Relaxed structures: Fe3Co3Ni4

The amount of Ru in Fe3Co3Ni4 was varied, by putting it in place of one Fe atom (site 3 of 3) in cells of 30 and 20 atoms. In each cell the atoms and the lattice relaxed.

Fe3Co3Ni4 (P3m1), spin-polarized, relaxed in PBEsol:
{"group": "P3m1", "cell": {"a": 2.46, "c": 20.206}, "sites": [["Co", "1b", "1/3", "2/3", 0.2503], ["Co", "1c", "2/3", "1/3", 0.347], ["Co", "1c", "2/3", "1/3", 0.9488], ["Fe", "1b", "1/3", "2/3", 0.0505], ["Fe", "1b", "1/3", "2/3", 0.4497], ["Fe", "1b", "1/3", "2/3", 0.6513], ["Ni", "1b", "1/3", "2/3", 0.8508], ["Ni", "1c", "2/3", "1/3", 0.1511], ["Ni", "1c", "2/3", "1/3", 0.5503], ["Ni", "1c", "2/3", "1/3", 0.7503]]}

Fe3Co3Ni4 (P3m1), spin-polarized, relaxed in HSE06:
{"group": "P3m1", "cell": {"a": 2.523, "c": 20.901}, "sites": [["Co", "1b", "1/3", "2/3", 0.2505], ["Co", "1c", "2/3", "1/3", 0.3461], ["Co", "1c", "2/3", "1/3", 0.9478], ["Fe", "1b", "1/3", "2/3", 0.0534], ["Fe", "1b", "1/3", "2/3", 0.4499], ["Fe", "1b", "1/3", "2/3", 0.651], ["Ni", "1b", "1/3", "2/3", 0.8485], ["Ni", "1c", "2/3", "1/3", 0.1516], ["Ni", "1c", "2/3", "1/3", 0.5505], ["Ni", "1c", "2/3", "1/3", 0.7506]]}

Ru substituting for Fe (site 3 of 3) in Fe3Co3Ni4 (P3m1), 11.1% Ru, spin-polarized, relaxed in PBEsol:
{"group": "P31m", "cell": {"a": 4.276, "c": 20.237}, "sites": [["Co", "1a", 0, 0, 0.75], ["Co", "2b", "1/3", "2/3", 0.7501], ["Co", "3c", 0, 0.6667, 0.6537], ["Co", "3c", 0, 0.6669, 0.0504], ["Fe", "1a", 0, 0, 0.5516], ["Fe", "1a", 0, 0, 0.949], ["Fe", "2b", "1/3", "2/3", 0.3487], ["Fe", "2b", "1/3", "2/3", 0.5515], ["Fe", "2b", "1/3", "2/3", 0.9491], ["Ni", "1a", 0, 0, 0.1483], ["Ni", "2b", "1/3", "2/3", 0.1479], ["Ni", "3c", 0, 0.6625, 0.248], ["Ni", "3c", 0, 0.6642, 0.4514], ["Ni", "3c", 0, 0.6667, 0.849], ["Ru", "1a", 0, 0, 0.349]]}

Ru substituting for Fe (site 3 of 3) in Fe3Co3Ni4 (P3m1), 11.1% Ru, spin-polarized, relaxed in r2SCAN:
{"group": "P31m", "cell": {"a": 4.322, "c": 20.549}, "sites": [["Co", "1a", 0, 0, 0.7499], ["Co", "2b", "1/3", "2/3", 0.75], ["Co", "3c", 0, 0.6665, 0.6551], ["Co", "3c", 0, 0.6669, 0.0517], ["Fe", "1a", 0, 0, 0.5512], ["Fe", "1a", 0, 0, 0.9482], ["Fe", "2b", "1/3", "2/3", 0.3484], ["Fe", "2b", "1/3", "2/3", 0.5511], ["Fe", "2b", "1/3", "2/3", 0.9484], ["Ni", "1a", 0, 0, 0.149], ["Ni", "2b", "1/3", "2/3", 0.1485], ["Ni", "3c", 0, 0.662, 0.2473], ["Ni", "3c", 0, 0.6659, 0.4509], ["Ni", "3c", 0, 0.6666, 0.8488], ["Ru", "1a", 0, 0, 0.3477]]}

Ru substituting for Fe (site 3 of 3) in Fe3Co3Ni4 (P3m1), 16.7% Ru, spin-polarized, relaxed in PBEsol:
20
Lattice="2.4833 0 0 -1.2416 2.1506 0 0 0 40.3908" pbc="T T T"
Fe 0 1.434 0.983
Ni 1.242 0.717 3.003
Co 0 1.434 4.998
Co 1.242 0.717 6.94
Fe 0 1.434 9.007
Ni 1.242 0.717 11.024
Ru 0 1.434 13.147
Ni 1.242 0.717 15.241
Ni 0 1.434 17.262
Co 1.242 0.717 19.222
Fe 0 1.434 21.275
Ni 1.242 0.717 23.293
Co 0 1.434 25.287
Co 1.242 0.717 27.23
Fe 0 1.434 29.297
Ni 1.242 0.717 31.319
Fe 0 1.434 33.351
Ni 1.242 0.717 35.341
Ni 0 1.434 37.36
Co 1.242 0.717 39.328

Ru substituting for Fe (site 3 of 3) in Fe3Co3Ni4 (P3m1), 16.7% Ru, spin-polarized, relaxed in r2SCAN:
20
Lattice="2.5023 0 0 -1.2512 2.1671 0 0 0 40.9861" pbc="T T T"
Fe 0 1.445 1.024
Ni 1.251 0.722 3.067
Co 0 1.445 5.094
Co 1.251 0.722 7.037
Fe 0 1.445 9.172
Ni 1.251 0.722 11.224
Ru 0 1.445 13.358
Ni 1.251 0.722 15.464
Ni 0 1.445 17.485
Co 1.251 0.722 19.458
Fe 0 1.445 21.581
Ni 1.251 0.722 23.623
Co 0 1.445 25.65
Co 1.251 0.722 27.594
Fe 0 1.445 29.725
Ni 1.251 0.722 31.785
Fe 0 1.445 33.847
Ni 1.251 0.722 35.879
Ni 0 1.445 37.904
Co 1.251 0.722 39.891
